Computed properties of Ba3RhVO7 (I4mm)

Ba3RhVO7 was modelled from Ba3RhNbO7 (Cm; itself made from Sr3Ir2O7 by substitution) by replacing Nb by V.

PBEsol: plane-wave DFT (VASP), gave the structure
MACE-MPA-0: machine-learned potential, relaxed for itself
r2SCAN: meta-GGA DFT (VASP), at the PBEsol geometry

Computing times, on virtual CPUs of a shared server
Method | k-points | One run
PBEsol (VASP) | 7×7×7 | 4.4 min on 12 CPUs
r2SCAN (VASP) | 7×7×7 | 6.9 min on 16 CPUs
MACE-MPA-0 | n/a | under 1 s on 1 CPU
One run is the wall time to compute the 12-atom cell from scratch, at fixed geometry with those k-points, plus any analysis of its bands, orbitals and charges, which differs between methods.

The density of states is a broadened average over interpolated bands, and can be 20% or more from the value at the Fermi level itself. PBEsol often misses the gap of magnetic compounds like this one. The spins were started parallel, and another order may lie lower.

The crystal is tetragonal (I4mm). Its primitive cell in extended XYZ format, in Å:
12
Lattice="0 0 4.0038 -4.0038 0 0 2.0019 -10.4352 -2.0019" pbc="T T T"
O -2.002 -6.434 2.002
O 0 -3.8 0
O 0 -0.125 0
O -2.002 -8.532 0
O 0 -8.532 2.002
O 0 -1.974 2.002
O -2.002 -1.974 0
V 0 -1.94 0
Rh -2.002 -8.424 2.002
Ba 0 -10.391 0
Ba 0 -6.673 0
Ba -2.002 -3.812 2.002

Property | Method and value
Formation energy (eV/atom) | PBEsol gives −2.356
Spin moment per atom (μB) | PBEsol gives 0.02, r2SCAN gives 0.03
Volume per atom (Å³) | PBEsol gives 13.94, MACE-MPA-0 gives 14.77
Density of states within 0.4 eV of E_F (states/eV per atom) | PBEsol gives 0.39, r2SCAN gives 0.31

It has no band gap in PBEsol, and the states at the Fermi level are mainly Rh d and O p.

At 0 K, MACE-MPA-0 finds it unstable, with imaginary vibration at the zone centre (down to 250i cm⁻¹).